Relaxed structures: MnGeO3

One point defect at a time was put into MnGeO3: Ge vacancy; O interstitial. The perfect cell has 40 atoms. Its lattice was held, and the atoms relaxed.

A neutral O interstitial in MnGeO3 (R-3), 40-atom cell, spin-polarized, relaxed in PBEsol (VASP):
41
Lattice="5.01 -2.8925 4.7716 0 5.7851 4.7716 -5.01 -2.8925 4.7716" pbc="T T T"
Ge -0.04 0.127 2.3
O -0.559 -1.424 3.305
O 1.513 0.184 3.482
O -0.972 1.163 3.557
Mn -0.061 2.815 4.195
Mn -2.434 -1.431 4.329
Mn 2.468 -1.435 4.369
Mn -0.021 -0.02 5.213
O 0.769 5.05 5.679
O 0.862 3.607 5.845
O 3.325 -2.675 6.131
O -1.643 -2.621 6.065
O 0.943 -1.583 6.109
O -1.876 -0.045 6.068
O -1.492 2.703 6.08
O -4.118 -1.364 6.228
O 3.146 -0.092 6.158
O 0.87 1.395 6.281
Ge -0.044 -2.889 7.026
Ge -2.54 1.462 6.984
Ge 2.526 1.408 7.094
Ge 2.436 -1.466 7.325
Ge -2.531 -1.391 7.305
Ge 0.009 2.754 7.332
O -3.337 2.804 8.107
O -0.696 -4.274 8.219
O 1.472 -2.782 8.247
O -0.908 -1.632 8.237
O -3.133 0.119 8.233
O 1.915 0.013 8.341
O -0.998 1.547 8.274
O 4.048 1.588 8.269
O 1.631 2.662 8.295
Mn 0.028 -0.033 9.133
Mn -0.062 -2.832 9.945
Mn -2.272 1.44 9.933
Mn 2.501 1.427 10.044
O 0.86 -1.229 10.838
O 0.574 1.412 10.83
O -1.518 -0.198 10.895
Ge -0.006 0.015 12.08
